Ga2AlPN2 (Imm2)

This crystal was modelled from Ga2AlPAs2 (Imm2; itself made from GaAs by substitution) by replacing As by N.

r2SCAN: meta-GGA DFT (our DFT code), gave the structure
HSE06: hybrid DFT (our DFT code), at the r2SCAN geometry
PBEsol: plane-wave DFT (our DFT code), relaxed for itself
PET-OMAD-S: machine-learned potential, relaxed for itself

Computing times, on virtual CPUs of a shared AMD EPYC server
Method | k-points | One run
r2SCAN (our DFT code) | 11×11×11 | 2.3 min on 1 CPU
PBEsol (our DFT code) | 11×11×11 | 66 s on 1 CPU
OFR2 (VASP) | 11×11×11 | not given
HSE06 (our DFT code) | 10×10×10 | 89 s on 8 CPUs
PET-OMAD-S | n/a | under 1 s on 1 CPU
One run is the wall time to compute the 6-atom cell from scratch, at fixed geometry with those k-points, plus any analysis of its bands, orbitals and charges, which differs between methods.

The formation energy's elemental references include orthorhombic P. The hardness isn't simulated, but is estimated as 0.151 times the shear modulus, by Teter's empirical rule. In tests on known covalent crystals, that was typically within 20% of the measured hardness, and at times 50% off. It leaves out the hardening of real samples by alloying, dopants and other defects. The density of states is a broadened average over interpolated bands, and can be 20% or more from the value at the Fermi level itself.

The crystal is orthorhombic (Imm2). Its primitive cell in extended XYZ format, in Å:
6
Lattice="0 -3.4203 0 -3.4014 0 0 1.7007 -1.7102 -7.1041" pbc="T T T"
Al 0 -3.42 -4.396
P 0 -1.71 -5.906
Ga 0 -3.42 -0.282
Ga -1.701 -1.71 -2.378
N -1.701 -3.42 -3.434
N 0 -1.71 -1.365

Property | Method and value
Band gap (eV) | r2SCAN gives 0.22, HSE06 gives 0.69, PBEsol gives 0.00
Formation energy (eV/atom) | r2SCAN gives −0.577, PBEsol gives −0.491, PET-OMAD-S gives −0.528
Volume per atom (Å³) | r2SCAN gives 13.77, PBEsol gives 13.75, PET-OMAD-S gives 13.73
Bulk modulus (GPa) | PBEsol gives 140, PET-OMAD-S gives 136
Vickers hardness estimate (GPa) | PBEsol gives 10.9, PET-OMAD-S gives 9.9
Density of states at E_F (states/eV per atom) | PBEsol gives 0.06

At 0 K, PBEsol finds no imaginary vibration at the zone centre.